Crystal record: RhGaO4 (I41md)

The starting structure is a calculated one from the Alexandria database (agm005820649).

How was it computed?
Structure relaxed by r2SCAN in our DFT code. Relaxed separately: PBEsol (our DFT code) and the machine-learned potential SevenNet-l3i5.

Computing times, on virtual CPUs of a shared Intel Xeon server
Method | k-points | One run
r2SCAN (our DFT code) | 7×7×7 | 2.2 min on 1 CPU
r2SCAN (VASP) | 7×7×7 | not given
PBEsol (our DFT code) | 7×7×7 | 81 s on 1 CPU
OFR2 (VASP) | 7×7×7 | not given
r2SCAN (our DFT code, second run) | 7×7×7 | 95 s on 1 CPU
HISS (our DFT code) | 7×7×7 | 4.6 min on 6 CPUs
HSE06 (our DFT code) | 7×7×7 | 5.9 min on 6 CPUs
SevenNet-l3i5 | n/a | 1.8 s on 1 CPU
PBEsol+DMFT (w2dynamics) | 8×8×8 | not given
One run is the wall time to compute the 12-atom cell from scratch, at fixed geometry with those k-points, plus any analysis of its bands, orbitals and charges, which differs between methods. DMFT's k-points and times are for primitive cells, which can have fewer atoms, and one run covers its bands and all the iterations of its loop.

The density of states is a broadened average over interpolated bands, and can be 20% or more from the value at the Fermi level itself.

Where are the atoms?
Tetragonal, I41md (No. 109), with a = 6.340 Å, c = 6.074 Å
O 8b (0.304, 0, 0.743), 8b (0.303, 0, 0.240)
Ga 4a (0, 0, 0.750)
Rh 4a (0, 0, 0.237)

What does the calculation predict?
Property | r2SCAN | PBEsol | SevenNet-l3i5
Formation energy (eV/atom) | −1.245 | −1.182 | −1.024
Volume per atom (Å³) | 10.17 | 10.15 | 10.61
Bulk modulus (GPa) | n/a | 227 | 194
Density of states within 0.4 eV of E_F (states/eV per atom) | 0.50 | 0.53 | n/a
Shear modulus (GPa) | n/a | 86 | 65
Debye temperature from elasticity (K) | n/a | 563 | 494
Highest phonon at Γ (cm⁻¹) | n/a | 737 | 668

It has no band gap in r2SCAN, and the states at the Fermi level are mainly O p and Rh d. Dynamical mean-field theory (PBEsol+DMFT in w2dynamics; U = 4.5 eV and J = 0.67 eV on Rh d; a static U of 8 eV on O p) describes the paramagnet at 600 K. Such results depend on U and J, and some true Mott insulators stay metals. The paramagnet is a Fermi liquid. It has a mass enhancement of 1.2 and no large unscreened d moment.

What is known of its stability?
At 0 K, PBEsol finds no imaginary vibration at the zone centre.